Relaxed structures: Bi2STeCl2

In Bi2STeCl2, a fraction x of the Te atoms was replaced by Se. Every composition used one cell of 12 atoms with 2 of these sites, and the atoms and the lattice relaxed.

Bi2STeCl2 (Cm), relaxed in HSE06+D3 (VASP):
{"group": "Cm", "cell": {"a": 7.163, "b": 4.136, "c": 12.652, "beta": 90.02}, "sites": [["Bi", "2a", 0.0003, 0, 0.008], ["Bi", "2a", 0.1664, 0.5, 0.4766], ["Cl", "2a", 0.3329, 0, 0.343], ["Cl", "2a", 0.3335, 0, 0.8727], ["S", "2a", 0.1669, 0.5, 0.1122], ["Te", "2a", 0.5, 0.5, 0.6181]]}

Bi2STeCl2 (Cm), relaxed in rev-vdW-DF2 (VASP):
{"group": "Cm", "cell": {"a": 7.184, "b": 4.15, "c": 12.259, "beta": 90.01}, "sites": [["Bi", "2a", 0.0001, 0, 0.0082], ["Bi", "2a", 0.1665, 0.5, 0.4765], ["Cl", "2a", 0.3331, 0, 0.3358], ["Cl", "2a", 0.3334, 0, 0.8656], ["S", "2a", 0.1667, 0.5, 0.119], ["Te", "2a", 0, 0, 0.6254]]}

Bi2STeCl2 (Cm), relaxed in r2SCAN+D3(BJ) (VASP):
{"group": "Cm", "cell": {"a": 7.173, "b": 4.143, "c": 12.303, "beta": 90.0}, "sites": [["Bi", "2a", 0.0002, 0, 0.0086], ["Bi", "2a", 0.1665, 0.5, 0.4763], ["Cl", "2a", 0.3331, 0, 0.3376], ["Cl", "2a", 0.3335, 0, 0.8684], ["S", "2a", 0.1668, 0.5, 0.1168], ["Te", "2a", 0.4999, 0.5, 0.6228]]}

Bi4S2TeSeCl4 (Cm), relaxed in rev-vdW-DF2 (VASP):
{"group": "Cm", "cell": {"a": 25.448, "b": 4.111, "c": 7.112, "beta": 106.22}, "sites": [["Bi", "2a", 0.0029, 0, 0.0028], ["Bi", "2a", 0.003, 0.5, 0.5021], ["Bi", "2a", 0.2408, 0, 0.5713], ["Bi", "2a", 0.2413, 0.5, 0.0788], ["Cl", "2a", 0.1687, 0.5, 0.3343], ["Cl", "2a", 0.1705, 0, 0.8396], ["Cl", "2a", 0.4307, 0.5, 0.5914], ["Cl", "2a", 0.4308, 0, 0.1022], ["S", "2a", 0.0594, 0.5, 0.8943], ["S", "2a", 0.0597, 0, 0.3907], ["Se", "2a", 0.3065, 0, 0.3084], ["Te", "2a", 0.3161, 0.5, 0.8147]]}

Bi4S2TeSeCl4 (Cm), relaxed in r2SCAN+D3(BJ) (VASP):
{"group": "Cm", "cell": {"a": 25.526, "b": 4.102, "c": 7.099, "beta": 106.12}, "sites": [["Bi", "2a", 0.0028, 0, 0.0033], ["Bi", "2a", 0.0032, 0.5, 0.5022], ["Bi", "2a", 0.2411, 0, 0.5712], ["Bi", "2a", 0.2412, 0.5, 0.0785], ["Cl", "2a", 0.1699, 0.5, 0.3349], ["Cl", "2a", 0.1715, 0, 0.8406], ["Cl", "2a", 0.4319, 0, 0.1058], ["Cl", "2a", 0.432, 0.5, 0.5907], ["S", "2a", 0.0581, 0.5, 0.8945], ["S", "2a", 0.0587, 0, 0.3885], ["Se", "2a", 0.3051, 0, 0.3066], ["Te", "2a", 0.3151, 0.5, 0.8136]]}

Bi2SSeCl2 (Cm), relaxed in HSE06+D3 (VASP):
{"group": "Cm", "cell": {"a": 7.036, "b": 4.06, "c": 12.439, "beta": 90.01}, "sites": [["Bi", "2a", 0.3337, 0, 0.5101], ["Bi", "2a", 0.4996, 0.5, 0.9987], ["Cl", "2a", 0.1665, 0.5, 0.1383], ["Cl", "2a", 0.1669, 0.5, 0.6491], ["S", "2a", 0.333, 0, 0.8887], ["Se", "2a", 0.0003, 0, 0.3846]]}

Bi2SSeCl2 (Cm), relaxed in rev-vdW-DF2 (VASP):
{"group": "Cm", "cell": {"a": 7.05, "b": 4.072, "c": 12.071, "beta": 90.0}, "sites": [["Bi", "2a", 0.0005, 0, 0.9984], ["Bi", "2a", 0.1661, 0.5, 0.5102], ["Cl", "2a", 0.3329, 0, 0.6564], ["Cl", "2a", 0.3338, 0, 0.1453], ["S", "2a", 0.1671, 0.5, 0.8817], ["Se", "2a", 0.4996, 0.5, 0.3775]]}
